Magnetic moments of Zr3Cr2Ga6 (Pmmn)

The starting structure is Materials Project mp-1191828.

VASP relaxed the atoms and the lattice in PBE, with PBE PAW potentials (Cr_pv, Ga_d, Zr_sv), a 520 eV cutoff, Gaussian smearing of 0.1 eV and 5×3×4 k-points along the computed cell's own vectors. The spins are collinear and spin–orbit coupling is left out, so no moment has an orbital part. An atom's moment is the part within a sphere round it, so the atoms' moments needn't add up to the cell's. In a test, a search of spin orders like the one below ended with antiparallel spins for three in four known antiferromagnets, and with parallel ones for seven in eight ferromagnets.

Computing times, on virtual CPUs of a shared Intel Xeon server
Method | k-points | Work | Runs | Total CPU time
PBE (VASP) | 5×3×4 | 1 cell of 22 atoms, relaxed | 4 | 8.2 h
A total includes any relaxation, mostly from another method's geometry, and further runs for band edges, spin states, other properties or references, whose cells and meshes can differ.

The PBE formation energy is against the pure elements, each relaxed by the same method, and has no fitted corrections. In a test on known compounds, such values lay typically 0.05 eV per atom from measured enthalpies, and over 0.18 in one case of ten. It doesn't show whether the crystal is stable against other compounds.

The crystal is orthorhombic (Pmmn). Its 22-atom cell in POSCAR format:
Zr3Cr2Ga6
1.0
5.363 0 0
0 8.7865 0
0 0 7.7755
Cr Ga Zr
4 12 6
Direct
0.25 0.25 0.5
0.25 0.75 0.5
0.75 0.25 0.5
0.75 0.75 0.5
0.5 0.1857 0.235
0.5 0.8143 0.235
0 0.3143 0.765
0 0.6857 0.765
0.5 0.5 0.6342
0 0 0.3658
0 0.5 0.4398
0.5 0 0.5602
0.2596 0.5 0.9623
0.7404 0.5 0.9623
0.2404 0 0.0377
0.7596 0 0.0377
0.5 0.7777 0.8449
0.5 0.2223 0.8449
0 0.7223 0.1551
0 0.2777 0.1551
0.5 0.5 0.2856
0 0 0.7144

Spin moments in μB, in the same order of atoms:
PBE: 0.00 0.00 0.00 0.00 0.00 0.00 0.00 0.00 0.00 0.00 0.00 0.00 0.00 0.00 0.00 0.00 0.00 0.00 0.00 0.00 0.00 0.00

Property | Method and value
Net spin moment of the 22-atom cell | PBE gives 0.01 μB
Formation energy | PBE gives −0.408 eV/atom
Volume | PBE gives 16.65 Å³ per atom

In PBE the state given has no atom with a moment of 0.1 μB or more, and no gap or one of under 0.1 eV. Its spins started with sizes of 3 μB on Cr. The crystal was first relaxed from a start with parallel spins, and two other patterns of signs were then tried at that geometry. The first state is the one given. The nearest other had antiparallel spins that cancel, and lay within 1 meV per atom of Cr of it, above or below. So small a difference leaves the true order open. The relaxation kept the symmetry of the atoms and their starting spins. Any distortions of under 0.02 Å were then averaged out.